Relaxed structures: Mo3Ir

Superlattices of Mo3Ir and Mo3Al were built with (001) interfaces. Each has n planes of Ir and then n of Al, and n was varied. Each stands free: its atoms and lattice relaxed, so the two kinds of layer share one in-plane lattice. The two pure crystals are given unstrained, in the same structure.

Mo6AlIr (Pm-3), 1 + 1 superlattice, relaxed in r2SCAN (VASP):
{"group": "Pm-3", "cell": {"a": 4.964}, "sites": [["Al", "1b", 0.5, 0.5, 0.5], ["Ir", "1a", 0, 0, 0], ["Mo", "6f", 0, 0.5, 0.2528]]}

Mo6AlIr (Pm-3), 1 + 1 superlattice, relaxed in PBE (GPAW):
{"group": "Pm-3", "cell": {"a": 4.979}, "sites": [["Al", "1b", 0.5, 0.5, 0.5], ["Ir", "1a", 0, 0, 0], ["Mo", "6f", 0, 0.5, 0.2523]]}

Mo6AlIr (P-4m2), 2 + 2 superlattice, relaxed in PBE (GPAW):
{"group": "P-4m2", "cell": {"a": 4.976, "c": 9.974}, "sites": [["Al", "2g", 0, 0.5, 0.8776], ["Ir", "2g", 0, 0.5, 0.3768], ["Mo", "1b", 0.5, 0.5, 0], ["Mo", "1c", 0.5, 0.5, 0.5], ["Mo", "2f", 0.5, 0.5, 0.2488], ["Mo", "4j", 0, 0.2475, 0.1263], ["Mo", "4j", 0, 0.2512, 0.6267]]}
